Relaxed structures: OsHCl6

In OsHCl6 at 2 GPa, every Os atom was replaced by Fe or Ru. Each began in the structure of OsHCl6, and the atoms and the lattice relaxed at 2 GPa within its symmetry.

OsHCl6 (C2/m), at 2 GPa, spin-polarized, relaxed in r2SCAN+rVV10:
{"group": "C2/m", "cell": {"a": 5.932, "b": 10.087, "c": 5.893, "beta": 112.92}, "sites": [["Cl", "4i", 0.2257, 0, 0.7481], ["Cl", "8j", 0.2486, 0.1592, 0.2422], ["H", "2c", 0, 0, 0.5], ["Os", "2a", 0, 0, 0]]}

FeHCl6 (C2/m), at 2 GPa, spin-polarized, relaxed in r2SCAN+rVV10:
{"group": "C2/m", "cell": {"a": 5.835, "b": 9.889, "c": 5.757, "beta": 113.07}, "sites": [["Cl", "4i", 0.2289, 0, 0.7542], ["Cl", "8j", 0.2414, 0.1562, 0.2408], ["Fe", "2a", 0, 0, 0], ["H", "2c", 0, 0, 0.5]]}

FeHCl6 (C2/m), at 2 GPa, spin-polarized, relaxed in rVV10:
{"group": "C2/m", "cell": {"a": 5.844, "b": 9.868, "c": 5.812, "beta": 113.24}, "sites": [["Cl", "4i", 0.2309, 0, 0.754], ["Cl", "8j", 0.245, 0.1585, 0.2406], ["Fe", "2a", 0, 0, 0], ["H", "2c", 0, 0, 0.5]]}

RuHCl6 (C2/m), at 2 GPa, spin-polarized, relaxed in r2SCAN+rVV10:
{"group": "C2/m", "cell": {"a": 5.911, "b": 10.034, "c": 5.876, "beta": 112.95}, "sites": [["Cl", "4i", 0.2278, 0, 0.7474], ["Cl", "8j", 0.2485, 0.1598, 0.2418], ["H", "2c", 0, 0, 0.5], ["Ru", "2a", 0, 0, 0]]}

RuHCl6 (C2/m), at 2 GPa, spin-polarized, relaxed in rVV10:
{"group": "C2/m", "cell": {"a": 5.915, "b": 10.041, "c": 5.934, "beta": 113.27}, "sites": [["Cl", "4i", 0.2308, 0, 0.7474], ["Cl", "8j", 0.2471, 0.3377, 0.7568], ["H", "2c", 0, 0, 0.5], ["Ru", "2a", 0, 0, 0]]}
